W2TeCrO12 (Pm)

This crystal was modelled from W3MoO12 (Pmm2; itself made from WO3 by substitution) by replacing Mo by Cr, then replacing 33.3% of the W by Te in an ordered pattern.

VASP relaxed the cell in PBE, with PBE PAW potentials (O, Cr_pv, Te, W_sv), a 520 eV cutoff, Gaussian smearing of 0.1 eV. A copy was also relaxed with the machine-learned potential PET-MAD-S 1.6.

Computing times, on virtual CPUs of a shared server
Method | k-points | One run
PBE (VASP) | 6×3×8 | 2.5 min on 6 CPUs
PET-MAD-S 1.6 | n/a | under 1 s on 1 CPU
One run is the wall time to compute the 16-atom cell from scratch, at fixed geometry with those k-points, plus any analysis of its bands, orbitals and charges, which differs between methods.

A machine-learned potential finds that this structure, once disturbed, distorts and gains at least 33 meV per atom. The properties listed below are for a state with no moment on Cr. Spin-orbit coupling is left out of the properties listed below, though the crystal holds Te and W.

Method | Band gap (eV) | Formation energy (eV/atom) | Volume per atom (Å³)
PBE | 0.14 | −1.586 | 13.72
PET-MAD-S 1.6 | n/a | n/a | 13.37

The PBE gap is so narrow that the bands may be crossed or inverted.

At 0 K, PET-MAD-S 1.6 finds it unstable, with imaginary vibration at the zone centre (down to 138i cm⁻¹).

The crystal is monoclinic, Pm (No. 6), with a = 3.916 Å, b = 5.298 Å, c = 10.584 Å, β = 90.1°. Its sites are O 1b (0.517, 1/2, 0.0004), 1a (0.503, 0, 0.2305), 2c (0.010, 0.260, 0.1166), 2c (0.005, 0.251, 0.3714), 1b (0.496, 1/2, 0.5023), 1a (0.512, 0, 0.7587), 2c (0.002, 0.248, 0.6271), 2c (0.004, 0.261, 0.8805); Cr 1b (0.919, 1/2, 0.0046); Te 1a (0.003, 0, 0.2454); W 1b (0.951, 1/2, 0.5045), 1a (0.056, 0, 0.7623).